Relaxed structures from a DFT study of Hg on Ga's site in GaN (P63mc)

They can include metastable forms and reference structures, such as a clean host or a free molecule. Learned potentials proposed many of the starting structures, and made any amorphous part.

A periodic cell (Ga35HgN36, charge -1), relaxed in r2SCAN:
72
Lattice="9.5516 0 0 4.7758 8.2719 0 0 0 10.3689" pbc="T T T"
Hg 9.578 1.859 0.075
N 4.778 4.593 1.945
N 9.554 7.351 1.941
N 3.184 1.832 1.952
N 6.374 1.833 1.952
N 7.966 4.593 1.954
N 11.142 4.593 1.952
N 6.372 7.354 1.954
N 12.737 7.355 1.952
N 9.556 1.835 2.292
Ga 1.615 0.905 2.645
Ga 4.779 0.916 2.578
Ga 7.944 0.906 2.643
Ga 3.183 3.672 2.578
Ga 6.374 3.672 2.579
Ga 9.554 3.697 2.644
Ga 4.778 6.436 2.579
Ga 7.964 6.433 2.579
Ga 11.145 6.433 2.578
N 4.784 0.918 4.531
N 3.194 3.68 4.53
N 6.372 3.679 4.531
N 4.782 6.433 4.532
N 7.968 6.437 4.531
N 11.149 6.438 4.531
N 1.624 0.908 4.594
N 7.946 0.909 4.593
N 9.56 3.707 4.593
Ga 3.206 1.846 5.187
Ga 6.363 1.844 5.187
Ga 9.561 1.842 5.168
Ga 4.782 4.598 5.18
Ga 7.955 4.606 5.185
Ga 11.163 4.608 5.186
Ga 6.377 7.341 5.186
Ga 12.74 7.343 5.187
Ga 9.558 7.355 5.181
N 3.203 1.848 7.121
N 6.354 1.848 7.12
N 9.555 1.837 7.128
N 4.778 4.593 7.132
N 7.942 4.603 7.118
N 11.165 4.603 7.12
N 6.368 7.329 7.119
N 12.74 7.331 7.12
N 9.554 7.351 7.134
Ga 1.609 0.907 7.743
Ga 7.948 0.909 7.746
Ga 9.553 3.694 7.741
Ga 4.779 0.92 7.787
Ga 3.186 3.674 7.777
Ga 6.37 3.675 7.776
Ga 4.778 6.432 7.777
Ga 7.96 6.431 7.787
Ga 11.149 6.431 7.788
N 1.804 0.796 9.623
N 7.777 0.81 9.628
N 9.554 3.926 9.62
N 4.785 0.924 9.731
N 3.191 3.678 9.73
N 6.372 3.679 9.729
N 4.782 6.433 9.73
N 7.966 6.436 9.728
N 11.154 6.437 9.731
Ga 9.557 7.354 10.348
Ga 3.202 1.83 10.358
Ga 6.366 1.831 10.358
Ga 4.781 4.597 10.36
Ga 7.965 4.613 10.36
Ga 11.149 4.614 10.359
Ga 6.386 7.347 10.36
Ga 12.731 7.352 10.359

A periodic cell (Ga35HgN36, charge +1, atomic moments summing to 1.6 μB), relaxed in r2SCAN:
72
Lattice="9.5516 0 0 4.7758 8.2719 0 0 0 10.3689" pbc="T T T"
Ga 3.218 1.846 0.004
Hg 9.602 1.829 0.043
Ga 6.349 1.863 0.014
Ga 7.938 4.632 0.016
Ga 11.179 4.623 0.016
Ga 6.392 7.312 0.002
Ga 12.743 7.311 0.012
N 3.183 1.839 1.949
N 4.776 4.596 1.945
N 9.555 7.356 1.944
N 6.371 1.842 1.954
N 7.96 4.603 1.96
N 11.143 4.601 1.957
N 6.369 7.36 1.95
N 12.74 7.362 1.953
N 9.545 1.866 2.229
Ga 1.624 0.905 2.635
Ga 4.777 0.917 2.588
Ga 7.926 0.906 2.646
Ga 3.187 3.68 2.592
Ga 6.367 3.683 2.595
Ga 4.779 6.433 2.589
Ga 7.964 6.444 2.593
Ga 11.143 6.442 2.593
Ga 9.549 3.733 2.658
N 4.783 0.92 4.534
N 3.19 3.683 4.538
N 6.372 3.682 4.542
N 4.781 6.432 4.533
N 7.968 6.438 4.537
N 11.148 6.439 4.539
N 1.606 0.918 4.579
N 7.957 0.917 4.587
N 9.558 3.7 4.597
Ga 3.204 1.85 5.173
Ga 6.361 1.848 5.18
Ga 9.559 1.846 5.185
Ga 4.781 4.598 5.182
Ga 7.953 4.608 5.188
Ga 11.162 4.608 5.187
Ga 6.372 7.337 5.173
Ga 12.742 7.338 5.176
Ga 9.557 7.356 5.179
N 3.201 1.843 7.116
N 6.36 1.843 7.125
N 4.776 4.588 7.135
N 7.95 4.595 7.133
N 11.156 4.594 7.134
N 6.369 7.322 7.11
N 9.555 7.348 7.132
N 12.741 7.327 7.119
N 9.559 1.827 7.155
Ga 1.627 0.887 7.711
Ga 7.944 0.896 7.706
Ga 9.552 3.688 7.731
Ga 4.78 0.914 7.759
Ga 3.189 3.671 7.77
Ga 6.367 3.675 7.771
Ga 4.781 6.424 7.765
Ga 7.964 6.429 7.767
Ga 11.144 6.429 7.763
N 1.795 0.786 9.621
N 7.781 0.808 9.635
N 4.792 0.915 9.715
N 3.188 3.675 9.728
N 6.375 3.68 9.728
N 9.549 3.905 9.661
N 4.785 6.432 9.724
N 7.978 6.436 9.716
N 11.147 6.442 9.717
Ga 4.78 4.594 10.367
Ga 9.555 7.353 10.366

A periodic cell (Ga35HgN36, atomic moments summing to 0.8 μB), relaxed in r2SCAN:
72
Lattice="9.5516 0 0 4.7758 8.2719 0 0 0 10.3689" pbc="T T T"
Ga 3.207 1.84 0.001
Ga 6.356 1.861 0.011
Ga 7.957 4.628 0.001
Ga 6.393 7.327 0.003
Ga 12.747 7.325 0.011
Hg 9.599 1.87 0.073
N 3.183 1.831 1.95
N 4.776 4.592 1.947
N 11.141 4.594 1.95
N 9.556 7.352 1.944
N 6.376 1.835 1.954
N 7.964 4.595 1.955
N 6.372 7.352 1.955
N 12.74 7.356 1.955
N 9.555 1.836 2.259
Ga 1.617 0.899 2.649
Ga 4.778 0.915 2.585
Ga 3.182 3.673 2.585
Ga 6.372 3.678 2.589
Ga 9.55 3.703 2.649
Ga 4.781 6.431 2.59
Ga 7.965 6.434 2.587
Ga 11.144 6.433 2.585
Ga 7.941 0.904 2.653
N 4.784 0.919 4.533
N 3.192 3.68 4.533
N 6.37 3.679 4.536
N 4.782 6.432 4.537
N 7.969 6.437 4.534
N 11.149 6.439 4.534
N 1.62 0.909 4.592
N 7.949 0.911 4.595
N 9.558 3.704 4.592
Ga 3.204 1.846 5.182
Ga 6.361 1.846 5.184
Ga 9.562 1.843 5.167
Ga 4.78 4.597 5.182
Ga 7.954 4.607 5.183
Ga 11.162 4.607 5.183
Ga 6.376 7.34 5.183
Ga 12.74 7.341 5.184
Ga 9.558 7.355 5.179
N 3.201 1.846 7.122
N 6.355 1.847 7.125
N 9.557 1.838 7.136
N 4.775 4.591 7.136
N 7.941 4.602 7.118
N 11.163 4.601 7.121
N 6.367 7.327 7.118
N 9.554 7.35 7.133
N 12.74 7.331 7.124
Ga 1.614 0.9 7.721
Ga 7.95 0.909 7.705
Ga 9.55 3.701 7.727
Ga 4.777 0.917 7.767
Ga 3.185 3.674 7.773
Ga 6.369 3.679 7.772
Ga 4.781 6.427 7.771
Ga 7.96 6.43 7.777
Ga 11.146 6.429 7.77
N 1.789 0.788 9.622
N 7.783 0.811 9.624
N 9.542 3.914 9.622
N 4.794 0.918 9.721
N 3.187 3.676 9.73
N 6.374 3.683 9.729
N 4.786 6.432 9.729
N 7.972 6.441 9.723
N 11.153 6.448 9.722
Ga 4.778 4.595 10.367
Ga 11.155 4.616 10.368
Ga 9.554 7.351 10.362

A periodic cell (Ga69HgN70, charge -1), relaxed in r2SCAN:
140
Lattice="9.5516 5.5146 -5.1844 3.1839 11.0292 5.1844 11.1435 -2.7573 5.1844" pbc="T T T"
N 7.953 4.593 -3.225
N 11.145 4.596 -3.227
N 9.55 7.353 -2.916
Ga 6.366 3.673 -2.587
Ga 9.55 3.687 -2.592
Ga 7.939 6.422 -2.543
Ga 11.161 6.422 -2.541
N 18.883 3.549 -0.731
N 6.369 3.674 -0.631
N 9.546 3.681 -0.637
N 12.721 3.676 -0.642
N 15.871 3.674 -0.637
N 7.937 6.42 -0.586
N 11.168 6.417 -0.585
N 14.329 6.435 -0.63
N 9.549 9.219 -0.585
N 12.73 9.188 -0.63
N 11.146 11.948 -0.63
Ga 3.218 1.829 0
Ga 6.39 1.839 0.011
Ga 9.554 1.842 -0.009
Ga 12.744 1.841 -0.011
Ga 4.775 4.595 0.005
Ga 7.955 4.589 0.021
Ga 11.139 4.584 0.021
Ga 14.305 4.594 0.005
Ga 17.479 4.584 -0.002
Ga 6.36 7.352 0.021
Ga 9.552 7.353 -0.018
Ga 12.742 7.353 0.019
Ga 15.923 7.352 0.003
Ga 7.947 10.112 0.021
Ga 11.147 10.115 0.019
Ga 14.321 10.106 0.005
Ga 12.737 12.871 0.004
N 9.537 1.846 1.932
N 12.753 1.849 1.93
N 4.772 -0.917 1.953
N 3.187 1.835 1.962
N 6.369 1.842 1.964
N 15.923 1.841 1.957
N 1.59 4.601 1.962
N 4.773 4.595 1.961
N 7.956 4.593 1.97
N 11.141 4.587 1.971
N 14.323 4.6 1.956
N 17.506 4.592 1.959
N 6.363 7.353 1.97
N 9.552 7.354 1.951
N 12.741 7.357 1.969
N 15.924 7.355 1.957
N 19.104 7.355 1.958
N 7.95 10.113 1.971
N 11.149 10.114 1.969
N 14.327 10.111 1.956
N 17.509 10.114 1.957
N 9.553 12.863 1.956
N 12.739 12.872 1.957
N 15.921 12.864 1.957
Ga 4.778 0.919 2.599
Ga 7.964 0.917 2.594
Ga 11.146 0.944 2.569
Ga 14.327 0.92 2.591
Ga 3.175 3.672 2.596
Ga 6.365 3.677 2.603
Ga 9.547 3.67 2.609
Ga 12.738 3.674 2.606
Ga 15.915 3.679 2.597
Ga 4.775 6.433 2.603
Ga 7.963 6.437 2.594
Ga 11.141 6.432 2.59
Ga 14.333 6.434 2.595
Ga 17.519 6.428 2.592
Ga 20.693 6.456 2.643
Ga 6.36 9.192 2.609
Ga 9.548 9.191 2.59
Ga 12.738 9.193 2.603
Ga 15.92 9.193 2.595
Ga 19.103 9.19 2.591
Ga 14.329 11.949 2.595
Ga 7.958 11.953 2.606
Ga 11.146 11.954 2.595
Ga 17.517 11.952 2.592
Ga 15.918 14.707 2.591
N 7.958 0.919 4.548
N 14.331 0.921 4.547
N 11.147 1.176 4.452
N 7.964 6.436 4.548
N 11.143 6.437 4.542
N 14.337 6.443 4.54
N 17.514 6.426 4.548
N 3.183 9.188 4.548
N 9.555 9.188 4.542
N 12.739 9.192 4.55
N 15.922 9.194 4.544
N 19.096 9.178 4.542
N 5.001 11.821 4.452
N 14.332 11.948 4.545
N 17.513 11.949 4.537
N 20.669 11.907 4.547
N 11.157 11.951 4.54
N 6.363 3.679 4.555
N 9.53 3.713 4.555
N 12.761 3.719 4.554
N 15.918 3.678 4.553
N 4.776 6.427 4.555
N 6.389 9.153 4.555
N 8.011 11.948 4.554
Hg 11.149 -0.916 5.236
Ga 9.546 1.866 5.183
Ga 12.745 1.872 5.184
Ga 7.952 4.609 5.189
Ga 11.144 4.598 5.183
Ga 14.339 4.615 5.195
Ga 6.375 7.34 5.189
Ga 12.738 7.348 5.174
Ga 9.557 7.356 5.185
Ga 15.924 7.353 5.175
Ga 4.797 10.091 5.183
Ga 7.962 10.11 5.183
Ga 11.14 10.114 5.174
Ga 14.33 10.111 5.192
Ga 17.518 10.116 5.173
Ga 20.683 10.092 5.189
Ga 22.261 12.845 5.183
Ga 19.102 12.867 5.184
N 11.143 4.593 7.138
N 14.331 4.596 7.148
N 12.735 7.334 7.114
N 15.919 7.338 7.116
N 9.555 7.355 7.138
N 11.126 10.12 7.115
N 14.328 10.111 7.142
N 17.529 10.121 7.114
Ga 12.736 3.679 7.784
Ga 11.145 6.431 7.783
Ga 14.327 6.44 7.778
Ga 9.549 9.195 7.783
Ga 12.714 9.179 7.754
Ga 15.941 9.182 7.754

A periodic cell (Ga69HgN70, charge +1, atomic moments summing to 1.6 μB), relaxed in r2SCAN:
140
Lattice="9.5516 5.5146 -5.1844 3.1839 11.0292 5.1844 11.1435 -2.7573 5.1844" pbc="T T T"
N 7.959 4.596 -3.226
N 11.145 4.6 -3.234
N 9.527 7.373 -2.966
Ga 6.366 3.669 -2.584
Ga 9.555 3.678 -2.589
Ga 11.17 6.419 -2.555
Ga 7.914 6.415 -2.54
N 6.373 3.671 -0.633
N 9.552 3.675 -0.637
N 12.73 3.676 -0.643
N 15.894 3.671 -0.641
N 7.946 6.422 -0.598
N 11.151 6.427 -0.609
N 14.327 6.433 -0.634
N 9.552 9.213 -0.591
N 12.734 9.188 -0.632
N 11.15 11.948 -0.63
Ga 3.237 1.832 -0.001
Ga 6.392 1.836 0.01
Ga 9.557 1.835 -0.009
Ga 12.744 1.839 -0.012
Ga 4.786 4.592 0.008
Ga 7.96 4.583 0.017
Ga 11.141 4.585 0.009
Ga 14.311 4.597 0.003
Ga 17.466 4.605 0.016
Ga 6.361 7.352 0.02
Ga 9.549 7.356 0.004
Ga 12.741 7.356 0.012
Ga 15.915 7.356 0.005
Ga 7.95 10.117 0.021
Ga 11.155 10.115 0.021
Ga 14.327 10.106 0.006
Ga 12.745 12.862 0.006
N 9.546 1.842 1.944
N 12.749 1.844 1.941
N 4.777 -0.919 1.952
N 3.184 1.835 1.953
N 6.371 1.837 1.962
N 15.924 1.839 1.957
N 1.591 4.597 1.965
N 4.775 4.589 1.959
N 7.959 4.59 1.963
N 11.144 4.592 1.96
N 14.326 4.595 1.953
N 17.503 4.596 1.96
N 6.368 7.344 1.964
N 9.553 7.352 1.956
N 12.738 7.353 1.961
N 15.921 7.353 1.956
N 19.099 7.361 1.962
N 7.957 10.11 1.965
N 11.15 10.112 1.968
N 14.329 10.109 1.958
N 17.511 10.113 1.956
N 9.56 12.865 1.955
N 12.742 12.871 1.957
N 15.922 12.866 1.955
Ga 11.15 0.935 2.55
Ga 4.781 0.915 2.597
Ga 7.962 0.918 2.592
Ga 14.332 0.916 2.588
Ga 3.184 3.673 2.603
Ga 6.368 3.675 2.602
Ga 9.551 3.677 2.595
Ga 12.737 3.678 2.593
Ga 15.909 3.673 2.601
Ga 4.778 6.427 2.602
Ga 7.964 6.431 2.595
Ga 11.143 6.434 2.592
Ga 14.33 6.432 2.59
Ga 17.51 6.435 2.6
Ga 6.372 9.18 2.598
Ga 9.553 9.191 2.594
Ga 12.74 9.191 2.598
Ga 15.92 9.193 2.594
Ga 19.102 9.202 2.595
Ga 7.969 11.948 2.598
Ga 14.332 11.947 2.594
Ga 11.151 11.951 2.596
Ga 17.516 11.952 2.588
Ga 15.924 14.703 2.588
Ga 20.687 6.485 2.653
N 4.987 11.819 4.436
N 9.358 -1.952 4.468
N 14.332 0.915 4.546
N 11.139 1.146 4.479
N 9.543 3.703 4.547
N 12.749 3.699 4.546
N 7.971 6.429 4.547
N 11.149 6.432 4.543
N 14.333 6.43 4.537
N 17.518 6.426 4.547
N 3.192 9.187 4.546
N 6.397 9.153 4.546
N 9.562 9.184 4.545
N 15.925 9.189 4.547
N 19.107 9.187 4.543
N 8.005 11.941 4.547
N 11.158 11.947 4.545
N 14.335 11.945 4.549
N 20.681 11.926 4.544
N 17.516 11.951 4.538
N 7.962 0.918 4.55
N 6.368 3.675 4.553
N 15.92 3.673 4.551
N 4.78 6.426 4.553
N 12.743 9.186 4.551
Hg 11.208 -0.949 5.218
Ga 9.521 1.88 5.202
Ga 12.774 1.873 5.203
Ga 7.951 4.605 5.189
Ga 11.146 4.601 5.188
Ga 14.342 4.604 5.195
Ga 6.379 7.333 5.186
Ga 12.742 7.343 5.171
Ga 15.924 7.345 5.17
Ga 9.559 7.351 5.185
Ga 4.812 10.063 5.18
Ga 7.971 10.102 5.182
Ga 11.146 10.11 5.172
Ga 14.333 10.107 5.18
Ga 17.522 10.116 5.169
Ga 20.696 10.093 5.192
Ga 22.279 12.814 5.197
Ga 19.101 12.864 5.189
N 11.147 4.592 7.139
N 14.332 4.59 7.144
N 12.74 7.335 7.122
N 15.925 7.326 7.112
N 9.558 7.353 7.138
N 11.137 10.115 7.125
N 14.339 10.104 7.149
N 17.536 10.119 7.113
Ga 12.723 9.176 7.725
Ga 15.963 9.163 7.718
Ga 12.74 3.682 7.788
Ga 11.145 6.43 7.774
Ga 14.334 6.429 7.773
Ga 9.55 9.19 7.774

A periodic cell (Ga69HgN70, atomic moments summing to 0.8 μB), relaxed in r2SCAN:
140
Lattice="9.5516 5.5146 -5.1844 3.1839 11.0292 5.1844 11.1435 -2.7573 5.1844" pbc="T T T"
N 7.957 4.595 -3.226
N 11.148 4.594 -3.23
N 9.543 7.347 -2.942
Ga 6.365 3.672 -2.585
Ga 9.556 3.683 -2.589
Ga 7.931 6.419 -2.534
Ga 11.162 6.415 -2.54
N 6.367 3.673 -0.634
N 9.549 3.683 -0.638
N 12.732 3.677 -0.644
N 15.895 3.674 -0.642
N 7.937 6.421 -0.589
N 11.164 6.419 -0.591
N 14.33 6.435 -0.633
N 9.549 9.214 -0.593
N 12.731 9.188 -0.634
N 11.147 11.949 -0.633
Ga 3.221 1.829 0.001
Ga 6.387 1.839 0.009
Ga 9.552 1.843 -0.013
Ga 12.745 1.842 -0.015
Ga 4.775 4.595 0.005
Ga 7.955 4.588 0.021
Ga 11.143 4.585 0.018
Ga 14.312 4.599 0.003
Ga 17.47 4.613 0.012
Ga 6.359 7.354 0.021
Ga 9.551 7.352 -0.012
Ga 12.741 7.355 0.016
Ga 15.918 7.359 0.003
Ga 7.951 10.115 0.018
Ga 11.148 10.114 0.016
Ga 14.322 10.107 0.003
Ga 12.741 12.864 0.003
N 9.536 1.849 1.928
N 12.753 1.849 1.929
N 4.776 -0.917 1.952
N 3.181 1.833 1.957
N 6.367 1.841 1.961
N 15.923 1.841 1.956
N 1.585 4.596 1.957
N 4.769 4.593 1.958
N 7.955 4.594 1.966
N 11.142 4.589 1.966
N 14.327 4.599 1.952
N 17.508 4.595 1.959
N 6.363 7.351 1.967
N 9.552 7.354 1.951
N 12.741 7.356 1.965
N 15.924 7.355 1.955
N 19.103 7.359 1.954
N 7.954 10.113 1.965
N 11.149 10.114 1.965
N 14.328 10.111 1.955
N 17.51 10.115 1.954
N 9.554 12.867 1.952
N 12.739 12.872 1.955
N 15.923 12.865 1.954
Ga 4.777 0.92 2.597
Ga 7.962 0.923 2.588
Ga 14.327 0.919 2.588
Ga 11.143 0.952 2.551
Ga 3.175 3.672 2.597
Ga 6.364 3.679 2.6
Ga 9.546 3.677 2.601
Ga 12.737 3.678 2.598
Ga 15.913 3.678 2.599
Ga 4.775 6.431 2.6
Ga 7.963 6.437 2.592
Ga 11.142 6.434 2.588
Ga 14.332 6.435 2.592
Ga 17.517 6.436 2.596
Ga 20.687 6.459 2.643
Ga 6.365 9.188 2.602
Ga 9.551 9.19 2.589
Ga 12.739 9.194 2.598
Ga 15.921 9.194 2.591
Ga 19.103 9.196 2.589
Ga 14.331 11.95 2.592
Ga 7.961 11.951 2.599
Ga 11.147 11.953 2.592
Ga 17.518 11.953 2.587
Ga 15.923 14.704 2.589
N 11.126 1.161 4.444
N 4.98 11.813 4.446
N 9.35 -1.952 4.452
N 7.959 0.925 4.545
N 14.325 0.916 4.545
N 9.532 3.718 4.549
N 12.751 3.709 4.549
N 7.967 6.437 4.546
N 11.147 6.439 4.541
N 14.335 6.437 4.538
N 17.516 6.429 4.546
N 3.191 9.188 4.545
N 6.396 9.151 4.549
N 9.559 9.19 4.541
N 12.741 9.194 4.549
N 15.924 9.193 4.543
N 19.104 9.188 4.54
N 8.001 11.945 4.548
N 20.684 11.93 4.542
N 11.153 11.952 4.538
N 14.333 11.95 4.544
N 17.519 11.951 4.535
N 6.364 3.68 4.552
N 15.917 3.677 4.551
N 4.778 6.428 4.552
Hg 11.191 -0.895 5.241
Ga 9.534 1.885 5.184
Ga 12.746 1.87 5.186
Ga 7.95 4.612 5.186
Ga 11.142 4.604 5.181
Ga 14.337 4.609 5.194
Ga 6.378 7.336 5.186
Ga 12.74 7.349 5.168
Ga 15.924 7.35 5.172
Ga 9.558 7.356 5.18
Ga 4.81 10.074 5.184
Ga 7.967 10.105 5.181
Ga 11.142 10.117 5.167
Ga 14.332 10.113 5.179
Ga 17.52 10.116 5.17
Ga 20.693 10.096 5.188
Ga 22.284 12.827 5.197
Ga 19.101 12.867 5.187
N 11.145 4.596 7.137
N 14.328 4.595 7.145
N 12.739 7.341 7.117
N 15.921 7.335 7.113
N 9.557 7.357 7.135
N 11.133 10.12 7.117
N 14.335 10.114 7.14
N 17.529 10.12 7.113
Ga 12.725 9.187 7.719
Ga 15.948 9.176 7.738
Ga 12.736 3.678 7.782
Ga 11.146 6.434 7.771
Ga 14.332 6.436 7.773
Ga 9.552 9.195 7.772

A periodic cell (Ga35HgN36, charge +1, net moment 2 μB), relaxed in HSE06:
72
Lattice="9.5516 0 0 4.7758 8.2719 0 0 0 10.3689" pbc="T T T"
Ga 3.218 1.843 0.001
Hg 9.631 1.815 0.032
Ga 6.347 1.87 0.022
Ga 7.933 4.629 0.022
Ga 11.186 4.617 0.022
Ga 12.747 7.305 0.016
N 3.182 1.84 1.946
N 4.776 4.597 1.944
N 6.367 7.359 1.948
N 9.554 7.355 1.946
N 6.367 1.844 1.958
N 7.956 4.604 1.964
N 11.145 4.6 1.961
N 12.74 7.36 1.955
N 9.538 1.869 2.189
Ga 1.623 0.906 2.624
Ga 4.774 0.917 2.592
Ga 7.923 0.906 2.64
Ga 3.189 3.68 2.594
Ga 6.363 3.685 2.6
Ga 4.78 6.431 2.592
Ga 7.962 6.445 2.596
Ga 11.143 6.441 2.598
Ga 9.547 3.735 2.653
N 4.782 0.921 4.536
N 3.19 3.684 4.539
N 6.373 3.684 4.545
N 4.781 6.433 4.535
N 7.969 6.442 4.54
N 11.148 6.44 4.543
N 1.604 0.919 4.568
N 7.954 0.917 4.581
N 9.557 3.703 4.592
Ga 9.556 1.847 5.174
Ga 3.202 1.851 5.173
Ga 6.359 1.85 5.181
Ga 4.78 4.599 5.182
Ga 7.953 4.612 5.189
Ga 11.162 4.609 5.189
Ga 6.372 7.34 5.173
Ga 12.743 7.339 5.178
Ga 9.557 7.358 5.183
N 3.202 1.843 7.115
N 6.36 1.843 7.127
N 4.777 4.59 7.136
N 7.951 4.595 7.136
N 11.156 4.594 7.138
N 6.37 7.324 7.111
N 9.555 7.349 7.137
N 12.739 7.329 7.123
N 9.56 1.827 7.15
Ga 1.629 0.888 7.708
Ga 7.945 0.898 7.698
Ga 9.552 3.686 7.72
Ga 4.779 0.916 7.761
Ga 3.19 3.671 7.769
Ga 6.366 3.676 7.77
Ga 4.782 6.425 7.764
Ga 7.963 6.431 7.77
Ga 11.144 6.429 7.765
N 1.781 0.795 9.624
N 7.786 0.813 9.641
N 4.8 0.914 9.72
N 3.19 3.671 9.729
N 6.378 3.68 9.729
N 9.548 3.888 9.667
N 4.787 6.432 9.725
N 7.979 6.429 9.721
N 11.148 6.436 9.723
Ga 4.781 4.594 10.366
Ga 6.393 7.315 10.367
Ga 9.555 7.351 10.367

A periodic cell (Ga35HgN36, charge -1), relaxed in HSE06:
72
Lattice="9.5516 0 0 4.7758 8.2719 0 0 0 10.3689" pbc="T T T"
Hg 9.576 1.856 0.054
N 4.778 4.593 1.947
N 9.554 7.351 1.945
N 3.184 1.833 1.952
N 6.372 1.835 1.951
N 7.964 4.593 1.955
N 11.143 4.593 1.953
N 6.371 7.353 1.955
N 12.738 7.353 1.952
N 9.554 1.836 2.243
Ga 1.608 0.909 2.634
Ga 4.779 0.918 2.581
Ga 7.948 0.909 2.631
Ga 3.183 3.672 2.582
Ga 6.373 3.672 2.583
Ga 9.554 3.691 2.634
Ga 4.778 6.435 2.583
Ga 7.963 6.433 2.583
Ga 11.147 6.433 2.581
N 4.784 0.916 4.534
N 3.194 3.68 4.535
N 6.373 3.68 4.535
N 4.783 6.433 4.536
N 7.971 6.439 4.535
N 11.147 6.439 4.534
N 1.626 0.907 4.585
N 7.941 0.907 4.583
N 9.559 3.709 4.586
Ga 3.204 1.844 5.187
Ga 6.362 1.844 5.186
Ga 9.559 1.84 5.154
Ga 4.783 4.598 5.182
Ga 7.957 4.608 5.187
Ga 11.16 4.608 5.187
Ga 6.378 7.343 5.187
Ga 12.739 7.343 5.187
Ga 9.559 7.355 5.189
N 3.203 1.848 7.122
N 6.355 1.847 7.121
N 9.555 1.837 7.117
N 4.778 4.593 7.135
N 7.943 4.601 7.121
N 11.165 4.602 7.122
N 6.368 7.33 7.122
N 12.74 7.331 7.122
N 9.555 7.351 7.142
Ga 1.607 0.909 7.744
Ga 7.951 0.911 7.747
Ga 9.553 3.69 7.744
Ga 4.779 0.923 7.792
Ga 3.186 3.674 7.779
Ga 6.37 3.674 7.778
Ga 4.778 6.432 7.778
Ga 7.958 6.429 7.792
Ga 11.151 6.43 7.792
N 1.781 0.81 9.63
N 7.802 0.825 9.634
N 9.554 3.897 9.629
N 4.786 0.927 9.737
N 3.19 3.677 9.733
N 6.374 3.678 9.732
N 4.782 6.434 9.732
N 7.963 6.434 9.735
N 11.158 6.436 9.737
Ga 9.559 7.355 10.35
Ga 3.197 1.826 10.357
Ga 6.375 1.828 10.356
Ga 4.781 4.597 10.36
Ga 7.971 4.609 10.36
Ga 11.143 4.611 10.358
Ga 6.385 7.354 10.359
Ga 12.733 7.361 10.357

A periodic cell (Ga35HgN36, net moment 1 μB), relaxed in HSE06:
72
Lattice="9.5516 0 0 4.7758 8.2719 0 0 0 10.3689" pbc="T T T"
Ga 3.205 1.839 0
Ga 6.351 1.872 0.02
Ga 7.959 4.627 0.002
Ga 6.391 7.333 0.003
Ga 12.751 7.318 0.017
Hg 9.623 1.884 0.064
N 4.773 4.593 1.948
N 9.553 7.352 1.944
N 3.179 1.832 1.951
N 6.37 1.837 1.96
N 7.961 4.596 1.956
N 11.136 4.593 1.95
N 6.368 7.352 1.957
N 12.736 7.354 1.959
N 9.544 1.834 2.228
Ga 1.606 0.903 2.643
Ga 4.773 0.915 2.588
Ga 7.94 0.906 2.649
Ga 3.179 3.674 2.585
Ga 6.369 3.68 2.592
Ga 9.546 3.697 2.643
Ga 4.779 6.431 2.591
Ga 7.963 6.435 2.589
Ga 11.14 6.432 2.588
N 4.781 0.921 4.537
N 3.19 3.681 4.534
N 6.368 3.681 4.538
N 4.779 6.432 4.539
N 7.967 6.438 4.536
N 11.146 6.438 4.537
N 1.616 0.91 4.589
N 7.944 0.91 4.594
N 9.556 3.704 4.589
Ga 3.2 1.847 5.181
Ga 6.359 1.848 5.184
Ga 9.557 1.844 5.165
Ga 4.778 4.597 5.182
Ga 7.952 4.608 5.184
Ga 11.159 4.606 5.183
Ga 6.375 7.34 5.183
Ga 12.738 7.34 5.183
Ga 9.556 7.355 5.179
N 3.199 1.846 7.122
N 6.354 1.847 7.128
N 9.557 1.84 7.137
N 4.773 4.593 7.137
N 7.94 4.604 7.12
N 11.161 4.603 7.122
N 6.367 7.329 7.119
N 12.738 7.334 7.127
N 9.552 7.352 7.134
Ga 1.613 0.901 7.727
Ga 7.952 0.912 7.702
Ga 9.549 3.704 7.731
Ga 4.775 0.919 7.771
Ga 3.183 3.675 7.774
Ga 6.367 3.68 7.773
Ga 4.779 6.43 7.773
Ga 7.959 6.432 7.782
Ga 11.144 6.431 7.774
N 1.772 0.799 9.63
N 7.784 0.814 9.635
N 9.541 3.896 9.631
N 4.799 0.922 9.727
N 3.184 3.676 9.731
N 6.373 3.687 9.731
N 4.787 6.433 9.731
N 7.969 6.441 9.729
N 11.157 6.452 9.728
Ga 4.776 4.596 10.367
Ga 11.151 4.618 10.366
Ga 9.554 7.352 10.361
